Computed properties of Rb2NaBaF6 (Fm-3m)

This crystal was derived from Rb2NaMgF6 (Fm-3m) by replacing Mg by Ba.

The geometry is from r2SCAN (our DFT code, 500 eV cutoff) under symmetry constraints. Values from the hybrid HSE06 (our DFT code) and the machine-learned potential PET-MAD-S 1.6 follow a separate relaxation.

Computing times, on virtual CPUs of a shared AMD EPYC server
Method | k-points | One run
r2SCAN (our DFT code) | 6×6×6 | 26 s on 1 CPU
mBEEF (VASP) | 6×6×6 | not given
LAK (VASP) | 6×6×6 | not given
HSE06 (our DFT code) | 6×6×6 | 37 s on 6 CPUs
PET-MAD-S 1.6 | n/a | 1.1 s on 1 CPU
One run is the wall time to compute the 10-atom cell from scratch, at fixed geometry with those k-points, plus any analysis of its bands, orbitals and charges, which differs between methods.

A machine-learned potential finds that this structure, once disturbed, distorts and gains at least 36 meV per atom. HSE06 tends to make a metal's bands too wide and its moments too large, so a GGA is often nearer to measurement. The density of states is a broadened average over interpolated bands, and can be 20% or more from the value at the Fermi level itself. A review of the runs doubts the density of states, as the average over energy may be far from the value at the Fermi level itself, and can even change the other way.

Property | Method and value
Formation energy (eV/atom) | r2SCAN gives −2.856, HSE06 gives −2.637, PET-MAD-S 1.6 gives −2.919
Volume per atom (Å³) | r2SCAN gives 20.18, HSE06 gives 20.75, PET-MAD-S 1.6 gives 20.33
Density of states at E_F (states/eV per atom) | r2SCAN gives 1.25, HSE06 gives 1.16
Highest phonon at Γ (cm⁻¹) | r2SCAN gives 381, HSE06 gives 370, PET-MAD-S 1.6 gives 405

It has no band gap in r2SCAN, and the states at the Fermi level are mainly F p. It has none in HSE06 either. The hybrid sX-LDA in the program VASP has no result, as it failed a test of convergence.

At 0 K, r2SCAN finds it unstable, with imaginary vibration at the zone centre (down to 90i cm⁻¹).

The crystal is cubic (Fm-3m). Its primitive cell in POSCAR format:
Rb2NaBaF6
1.0
0 4.6552 4.6552
4.6552 0 4.6552
4.6552 4.6552 0
F Na Ba Rb
6 1 1 2
Direct
0.7624 0.2376 0.2376
0.2376 0.7624 0.7624
0.2376 0.7624 0.2376
0.7624 0.2376 0.7624
0.2376 0.2376 0.7624
0.7624 0.7624 0.2376
0 0 0
0.5 0.5 0.5
0.25 0.25 0.25
0.75 0.75 0.75